La2CoAg (R3m)

This crystal was built from La2CoAg (P21/m) by relaxing it anew from a structure of space group R3m.

Method
Structure relaxed by r2SCAN in the program VASP. Relaxed separately: PBEsol (VASP) and the machine-learned potential PET-OMat-S.

Computing times, on virtual CPUs of a shared Intel Xeon server
Method | k-points | One run
r2SCAN (VASP) | 8×8×8 | 3.9 min on 2 CPUs
PBEsol (VASP) | 8×8×8 | 1.8 min on 1 CPU
MVS (VASP) | 8×8×8 | 6.8 min on 1 CPU
HSE06 (VASP) | 4×4×4 | 2.8 min on 12 CPUs
PET-OMat-S | n/a | under 1 s on 1 CPU
One run is the wall time to compute the 4-atom cell from scratch, at fixed geometry with those k-points, plus any analysis of its bands, orbitals and charges, which differs between methods.

The properties listed below are for a state with no moment on Co.

Structure
data_La2CoAg
_symmetry_space_group_name_H-M 'R3m'
_symmetry_Int_Tables_number 160
_cell_length_a 4.058
_cell_length_b 4.058
_cell_length_c 22.678
_cell_angle_alpha 90
_cell_angle_beta 90
_cell_angle_gamma 120
loop_
_atom_site_label
_atom_site_fract_x
_atom_site_fract_y
_atom_site_fract_z
Co1 0 0 0.599
Ag1 0 0 0.4341
La1 0 0 0.0002
La2 0 0 0.1995

Properties
Property | Method and value
Formation energy (eV/atom) | r2SCAN gives −0.031, PBEsol gives −0.066, PET-OMat-S gives −0.128
Volume per atom (Å³) | r2SCAN gives 26.96, PBEsol gives 25.63, PET-OMat-S gives 27.51
Bulk modulus (GPa) | PET-OMat-S gives 43

It has no band gap in r2SCAN.

Stability
At 0 K, PET-OMat-S finds no imaginary vibration in a supercell of 16 atoms. In r2SCAN another structure, of space group P21/m, lies 91 meV/atom lower.